Relaxed structures: Sr2Ca3Ir2

In Sr2Ca3Ir2, a fraction x of the Ir atoms was replaced by Pd. Every composition used one cell of 14 atoms with 4 of these sites, and the atoms and the lattice relaxed.

Sr2Ca3Ir2 (P-1), relaxed in r2SCAN:
{"group": "P-1", "cell": {"a": 4.272, "b": 6.366, "c": 8.661, "alpha": 68.93, "beta": 89.98, "gamma": 70.45}, "sites": [["Ca", "1a", 0, 0, 0], ["Ca", "2i", 0.1354, 0.7297, 0.4283], ["Ir", "2i", 0.3381, 0.3233, 0.7825], ["Sr", "2i", 0.3385, 0.3229, 0.1908]]}

Sr2Ca3Ir2 (P-1), relaxed in PBEsol:
{"group": "P-1", "cell": {"a": 4.247, "b": 6.23, "c": 8.528, "alpha": 69.25, "beta": 89.99, "gamma": 70.11}, "sites": [["Ca", "1a", 0, 0, 0], ["Ca", "2i", 0.1349, 0.7306, 0.4297], ["Ir", "2i", 0.3382, 0.3232, 0.7829], ["Sr", "2i", 0.3404, 0.3192, 0.1894]]}

Sr4Ca6PdIr3 (P1), relaxed in PBEsol:
14
Lattice="-6.0203 2.1166 -0.0348 -0.0078 8.4443 0.0007 -2.6211 -2.1093 -7.9702" pbc="T T T"
Ca -8.631 0.124 -7.976
Ca -8.625 4.115 -7.969
Sr -5.201 4.24 -6.457
Sr -5.255 -0.011 -6.445
Ir -7.454 6.331 -6.305
Ir -7.347 2.125 -6.234
Ca -2.5 2.11 -4.566
Ca -2.456 6.333 -4.602
Ca -6.176 2.199 -3.476
Ca -6.178 6.255 -3.491
Ir -1.282 2.11 -1.763
Pd -1.16 6.337 -1.727
Sr -3.428 4.198 -1.52
Sr -3.489 8.48 -1.504

Sr2Ca3IrPd (P-1), relaxed in PBEsol:
{"group": "P-1", "cell": {"a": 6.478, "b": 8.4, "c": 8.721, "alpha": 103.99, "beta": 102.01, "gamma": 108.95}, "sites": [["Ca", "1a", 0, 0, 0], ["Ca", "1c", 0, 0.5, 0], ["Ca", "2i", 0.159, 0.6574, 0.4262], ["Ca", "2i", 0.171, 0.1402, 0.4328], ["Ir", "2i", 0.1143, 0.2234, 0.7831], ["Pd", "2i", 0.105, 0.7216, 0.7775], ["Sr", "2i", 0.4842, 0.0777, 0.8081], ["Sr", "2i", 0.4848, 0.5681, 0.8075]]}

Sr4Ca6Pd3Ir (P1), relaxed in PBEsol:
14
Lattice="-6.2429 2.0904 0.0138 -0.0008 8.3601 0.0015 -2.6537 -2.0913 -8.1206" pbc="T T T"
Ca -8.878 0.117 -8.071
Ca -8.866 4.061 -8.065
Sr -5.427 0.021 -6.522
Sr -5.36 4.153 -6.526
Ir -7.55 2.095 -6.302
Pd -7.683 6.263 -6.321
Ca -2.563 1.997 -4.665
Ca -2.573 6.364 -4.659
Ca -6.312 2.089 -3.537
Ca -6.357 6.272 -3.483
Pd -1.302 2.074 -1.828
Pd -1.216 6.286 -1.757
Sr -3.515 4.193 -1.56
Sr -3.576 8.347 -1.549

Sr2Ca3Pd2 (P-1), relaxed in r2SCAN:
{"group": "P-1", "cell": {"a": 4.19, "b": 6.81, "c": 9.072, "alpha": 101.68, "beta": 103.33, "gamma": 107.85}, "sites": [["Ca", "1a", 0, 0, 0], ["Ca", "2i", 0.2985, 0.1703, 0.4273], ["Pd", "2i", 0.4383, 0.1034, 0.7729], ["Sr", "2i", 0.1365, 0.472, 0.8009]]}

Sr2Ca3Pd2 (P-1), relaxed in PBEsol:
{"group": "P-1", "cell": {"a": 4.149, "b": 6.671, "c": 8.91, "alpha": 102.02, "beta": 103.43, "gamma": 108.08}, "sites": [["Ca", "1a", 0, 0, 0], ["Ca", "2i", 0.3003, 0.1717, 0.4292], ["Pd", "2i", 0.4419, 0.1078, 0.7758], ["Sr", "2i", 0.1417, 0.4793, 0.8041]]}
